Relaxed structures: Hf3ZrO8

In Hf3ZrO8, every Zr atom was replaced by Ti, Nb or Sn. Each began in the structure of Hf3ZrO8, and the atoms and the lattice relaxed within its symmetry.

Hf3TiO8 (Amm2), unstable to distortion according to a learned potential, relaxed in PBE:
{"group": "Amm2", "cell": {"a": 3.563, "b": 7.1, "c": 10.561}, "sites": [["Hf", "2b", 0.5, 0, 0.501], ["Hf", "4d", 0, 0.2469, 0.7496], ["O", "2a", 0, 0, 0.0815], ["O", "2a", 0, 0, 0.3464], ["O", "2a", 0, 0, 0.5964], ["O", "2a", 0, 0, 0.8423], ["O", "4e", 0.5, 0.2392, 0.9113], ["O", "4e", 0.5, 0.247, 0.1561], ["Ti", "2b", 0.5, 0, 0.9985]]}

Hf3NbO8 (Amm2), relaxed in PBE:
{"group": "Amm2", "cell": {"a": 3.596, "b": 7.191, "c": 10.453}, "sites": [["Hf", "2b", 0.5, 0, 0.4999], ["Hf", "4d", 0, 0.2468, 0.7508], ["Nb", "2b", 0.5, 0, 0.0024], ["O", "2a", 0, 0, 0.0912], ["O", "2a", 0, 0, 0.3459], ["O", "2a", 0, 0, 0.5977], ["O", "2a", 0, 0, 0.8489], ["O", "4e", 0.5, 0.2466, 0.9037], ["O", "4e", 0.5, 0.2491, 0.6525]]}

Hf3SnO8 (Amm2), unstable to distortion according to a learned potential, relaxed in PBE:
{"group": "Amm2", "cell": {"a": 3.584, "b": 7.252, "c": 10.679}, "sites": [["Hf", "2b", 0.5, 0, 0.5021], ["Hf", "4d", 0, 0.2497, 0.7505], ["O", "2a", 0, 0, 0.0946], ["O", "2a", 0, 0, 0.3435], ["O", "2a", 0, 0, 0.5938], ["O", "2a", 0, 0, 0.8418], ["O", "4e", 0.5, 0.2447, 0.6574], ["O", "4e", 0.5, 0.2496, 0.9064], ["Sn", "2b", 0.5, 0, 0.9957]]}

Hf3TiO8 (Amm2), held on the lattice of Hf3ZrO8, relaxed in PBE:
{"group": "Amm2", "cell": {"a": 3.609, "b": 7.216, "c": 10.538}, "sites": [["Hf", "2b", 0.5, 0, 0.5011], ["Hf", "4d", 0, 0.2464, 0.7498], ["O", "2a", 0, 0, 0.0808], ["O", "2a", 0, 0, 0.3445], ["O", "2a", 0, 0, 0.5946], ["O", "2a", 0, 0, 0.8409], ["O", "4e", 0.5, 0.2388, 0.9126], ["O", "4e", 0.5, 0.2499, 0.6577], ["Ti", "2b", 0.5, 0, 0.9977]]}
